Relaxed structures: TaTi3Si4

The amount of Sn in TaTi3Si4 was varied, by putting it in place of one Si atom (site 2 of 2) in cells of 32, 16 and 8 atoms. In each cell the atoms and the lattice relaxed.

Sn substituting for Si (site 2 of 2) in TaTi3Si4 (Pmmm), 6.25% Sn, relaxed in r2SCAN (VASP):
{"group": "Fmm2", "cell": {"a": 8.857, "b": 14.413, "c": 15.181}, "sites": [["Si", "4a", 0, 0, 0.4715], ["Si", "4a", 0, 0, 0.7264], ["Si", "4a", 0, 0, 0.9732], ["Si", "8c", 0, 0.2498, 0.4722], ["Si", "8c", 0, 0.25, 0.726], ["Si", "16e", 0.2313, 0.1254, 0.7249], ["Si", "16e", 0.2497, 0.1262, 0.9745], ["Sn", "4a", 0, 0, 0.2278], ["Ta", "8c", 0, 0.1244, 0.5953], ["Ta", "8c", 0, 0.13, 0.0931], ["Ti", "8b", 0.25, 0.25, 0.1018], ["Ti", "8b", 0.25, 0.25, 0.3476], ["Ti", "8c", 0, 0.125, 0.8536], ["Ti", "8c", 0, 0.1297, 0.3565], ["Ti", "8d", 0.2465, 0, 0.8503], ["Ti", "8d", 0.2497, 0, 0.5993]]}

Sn substituting for Si (site 2 of 2) in TaTi3Si4 (Pmmm), 6.25% Sn, relaxed in PBEsol (VASP):
{"group": "Fmm2", "cell": {"a": 8.713, "b": 14.328, "c": 15.179}, "sites": [["Si", "4a", 0, 0, 0.4716], ["Si", "4a", 0, 0, 0.7267], ["Si", "4a", 0, 0, 0.9724], ["Si", "8c", 0, 0.2489, 0.2265], ["Si", "8c", 0, 0.2499, 0.4718], ["Si", "16e", 0.2346, 0.126, 0.725], ["Si", "16e", 0.2498, 0.1258, 0.4743], ["Sn", "4a", 0, 0, 0.2281], ["Ta", "8c", 0, 0.1247, 0.5961], ["Ta", "8c", 0, 0.1297, 0.0932], ["Ti", "8b", 0.25, 0.25, 0.1013], ["Ti", "8b", 0.25, 0.25, 0.3481], ["Ti", "8c", 0, 0.1252, 0.8527], ["Ti", "8c", 0, 0.1296, 0.3564], ["Ti", "8d", 0.2468, 0, 0.85], ["Ti", "8d", 0.25, 0, 0.0997]]}

Sn substituting for Si (site 2 of 2) in TaTi3Si4 (Pmmm), 12.5% Sn, relaxed in r2SCAN (VASP):
16
Lattice="3.6275 0 4.4827 3.6275 0 -4.4827 -3.6275 7.6109 0" pbc="T T T"
Ta 0.079 7.488 -4.255
Si 3.627 1.901 -2.014
Ti 1.814 3.811 -2.001
Si 0 5.709 -2.014
Ti -1.814 7.61 -2.02
Ti 1.814 7.61 -2.008
Si 1.814 1.92 0.227
Sn 5.441 1.947 0.227
Ti 0.076 3.93 0.227
Ti 3.551 3.93 0.227
Si -1.814 5.616 0.227
Si 1.814 5.729 0.227
Ta -0.079 7.488 0.227
Si 3.627 1.901 2.469
Ti 1.814 3.811 2.456
Si 0 5.709 2.469

Sn substituting for Si (site 2 of 2) in TaTi3Si4 (Pmmm), 12.5% Sn, relaxed in PBEsol (VASP):
16
Lattice="3.604 0 4.4289 3.604 0 -4.4289 -3.604 7.5922 0" pbc="T T T"
Ta 0.085 7.472 -4.204
Ti 1.802 0.003 -1.999
Ti 5.406 0.003 -1.98
Si 3.604 1.898 -1.99
Ti 1.802 3.799 -1.976
Si 0 5.694 -1.99
Si 1.802 1.923 0.225
Sn 5.406 1.945 0.225
Ti 0.08 3.917 0.225
Ti 3.524 3.917 0.225
Si -1.802 5.589 0.225
Si 1.802 5.716 0.225
Ta -0.085 7.472 0.225
Si 3.604 1.898 2.439
Ti 1.802 3.799 2.426
Si 0 5.694 2.439

Sn substituting for Si (site 2 of 2) in TaTi3Si4 (Pmmm), 25% Sn, relaxed in r2SCAN (VASP):
8
Lattice="-3.664 0 0 0 0 4.5596 0 7.7128 0" pbc="T T T"
Sn -1.832 1.965 0.231
Ti 0 4.072 0.231
Si -1.832 5.745 0.231
Ta 0 7.496 0.231
Si 0 1.922 2.511
Ti -1.832 3.88 2.511
Si 0 5.787 2.511
Ti -1.832 7.697 2.511

Sn substituting for Si (site 2 of 2) in TaTi3Si4 (Pmmm), 25% Sn, relaxed in PBEsol (VASP):
8
Lattice="-3.6385 0 0 0 0 4.5023 0 7.6912 0" pbc="T T T"
Sn -1.819 1.964 0.228
Ti 0 4.057 0.228
Si -1.819 5.722 0.228
Ta 0 7.479 0.228
Si 0 1.918 2.48
Ti -1.819 3.865 2.48
Si 0 5.77 2.48
Ti -1.819 7.682 2.48
